Crystal record: SrLaAu2Sb2 (P-3m1)

This crystal was derived from SrLaCu2Sb2 (P-3m1) by replacing Cu by Au.

How was it computed?
Our DFT code relaxed the cell in r2SCAN, with our DFT code's soft PAW datasets, plane waves to 500 eV, Gaussian smearing of 0.1 eV. A copy was also relaxed with PBEsol (our DFT code).

Computing times, on virtual CPUs of a shared AMD EPYC server
Method | k-points | One run
r2SCAN (our DFT code) | 9×9×4 | 44 s on 1 CPU
PBEsol (our DFT code) | 9×9×4 | 34 s on 1 CPU
OFR2 (VASP) | 9×9×4 | not given
revTPSS (VASP) | 9×9×4 | not given
HSE06 (our DFT code) | 7×7×3 | 33 s on 4 CPUs
One run is the wall time to compute the 6-atom cell from scratch, at fixed geometry with those k-points, plus any analysis of its bands, orbitals and charges, which differs between methods.

The plasma energy is the unscreened one, from the bands' slopes on the Fermi surface, which was sampled on a fine grid of its own, and not on the k-mesh. It is not the plasmon's energy, which is shifted by transitions between bands. Among metals that have been measured, Drude fits to optical data mostly come within 10% of such values for simple and noble metals. They are up to about 40% lower for transition metals and their compounds, and lower still for strongly correlated ones. The mean over directions is a root mean square, and can be far from the value in any one direction: here the values in the basal plane and along c differ by a factor of up to 2.6. Spin-orbit coupling can matter with Au: in tests on metals with 5d elements, it lowered the plasma energy by 5% typically and 17% at most. The resistivity is only the part that phonons cause in a perfect, ordered crystal, by the Boltzmann equation with harmonic phonons and no thermal expansion. In tests, half of 74 compounds measured 1.1 to 2 times r2SCAN's value, or 1.2 to 2.1 times PBEsol's, in part from their defects. A quarter measured more, carbides often several times as much, and a few about a third less than was computed. Spin-orbit coupling is left out, and can matter with Au: in tests with Ta, W, Re, Ir and Pt, leaving it out put the resistivity 4 to 36% low. With a mean free path under about 3 nm a real metal's resistivity begins to saturate. That is left out, and may be why PBEsol puts titanium's and vanadium's about 25% high. Vanadium's is 60% high in r2SCAN, which makes its coupling too strong. The mean over directions is the inverse of the mean conductivity, and is near a polycrystal's value.

Where are the atoms?
Trigonal, P-3m1 (No. 164), with a = 4.664 Å, c = 8.850 Å
Au 2d (1/3, 2/3, 0.287)
Sr 1a (0, 0, 0)
Sb 2d (2/3, 1/3, 0.244)
La 1b (0, 0, 1/2)

What does the calculation predict?
Property | r2SCAN | PBEsol
Formation energy (eV/atom) | −1.039 | −0.917
Volume per atom (Å³) | 27.79 | 26.78
Resistivity from phonons at 300 K (mean over directions), in μΩ cm | 177.2 | 97.9
Drude plasma energy (mean over directions), in eV | 2.57 | 2.69

It has no band gap in r2SCAN. It has none in HSE06 either.

What is known of its stability?
At 0 K, r2SCAN finds no imaginary vibration in a supercell of 192 atoms.